Computed properties of RuCu2Al (R-3m)

This crystal was derived from AgCu2Al (R-3m; itself made from Cu3Al by substitution) by replacing Ag by Ru.

The geometry is from PBE (VASP, 500 eV cutoff) under symmetry constraints. Values from the machine-learned potential PET-OMat-S follow a separate relaxation.

Computing times, on virtual CPUs of a shared server
Method | k-points | One run
PBE (VASP) | 11×11×11 | 4 min on 2 CPUs
PET-OMat-S | n/a | under 1 s on 1 CPU
One run is the wall time to compute the 8-atom cell from scratch, at fixed geometry with those k-points, plus any analysis of its bands, orbitals and charges, which differs between methods.

The density of states is a broadened average over interpolated bands, and can be 20% or more from the value at the Fermi level itself.

The crystal is trigonal (R-3m). Its primitive cell in POSCAR format:
RuCu2Al
1.0
2.0981 3.634 0
-2.0981 3.634 0
0 -2.4227 6.7965
Al Cu Ru
2 4 2
Direct
0 0 0
0.5 0.5 0.5
0.2443 0.2443 0.7328
0.8776 0.8776 0.6328
0.7557 0.7557 0.2672
0.1224 0.1224 0.3672
0.6252 0.6252 0.8755
0.3748 0.3748 0.1245

At 0 K, PET-OMat-S finds no imaginary vibration in a supercell of 32 atoms.

Property | Method and value
Formation energy (eV/atom) | PBE gives −0.146, PET-OMat-S gives −0.157
Volume per atom (Å³) | PBE gives 12.96, PET-OMat-S gives 12.86
Bulk modulus (GPa) | PET-OMat-S gives 167
Density of states at E_F (states/eV per atom) | PBE gives 0.61

It has no band gap in PBE, and the states at the Fermi level are mainly Ru d and Cu d.